Relaxed structures: BaTiO2S

Biaxial strain was applied to BaTiO2S in the (010) plane. Positive strain is tensile. Indices refer to the conventional cell of the ordered crystal (Pmm2). The atoms and the rest of the lattice relaxed, so that the only stress is the imposed one.

BaTiO2S (Pmm2), -0.8% biaxial strain in the (010) plane, relaxed in PBEsol (Quantum ESPRESSO):
{"group": "Pmm2", "cell": {"a": 3.678, "b": 4.782, "c": 4.848}, "sites": [["Ba", "1d", 0.5, 0.5, 0.3957], ["O", "1a", 0, 0, 0.5001], ["O", "1c", 0.5, 0, 0.9755], ["S", "1b", 0, 0.5, 0.9097], ["Ti", "1a", 0, 0, 0.8591]]}

BaTiO2S (Pmm2), -1.6% biaxial strain in the (010) plane, relaxed in PBEsol (Quantum ESPRESSO):
{"group": "Pmm2", "cell": {"a": 3.649, "b": 4.793, "c": 4.809}, "sites": [["Ba", "1d", 0.5, 0.5, 0.3928], ["O", "1a", 0, 0, 0.4988], ["O", "1c", 0.5, 0, 0.9823], ["S", "1b", 0, 0.5, 0.9056], ["Ti", "1a", 0, 0, 0.8605]]}

BaTiO2S (Pmm2), -2.4% biaxial strain in the (010) plane, relaxed in PBEsol (Quantum ESPRESSO):
{"group": "Pmm2", "cell": {"a": 3.619, "b": 4.804, "c": 4.77}, "sites": [["Ba", "1d", 0.5, 0.5, 0.3904], ["O", "1a", 0, 0, 0.4972], ["O", "1c", 0.5, 0, 0.9884], ["S", "1b", 0, 0.5, 0.9022], ["Ti", "1a", 0, 0, 0.8618]]}

BaTiO2S (Pmm2), -2.4% biaxial strain in the (010) plane, other dimensions held, relaxed in PBEsol (Quantum ESPRESSO):
{"group": "Pmm2", "cell": {"a": 3.619, "b": 4.769, "c": 4.77}, "sites": [["Ba", "1d", 0.5, 0.5, 0.3908], ["O", "1a", 0, 0, 0.4965], ["O", "1c", 0.5, 0, 0.9883], ["S", "1b", 0, 0.5, 0.903], ["Ti", "1a", 0, 0, 0.8615]]}
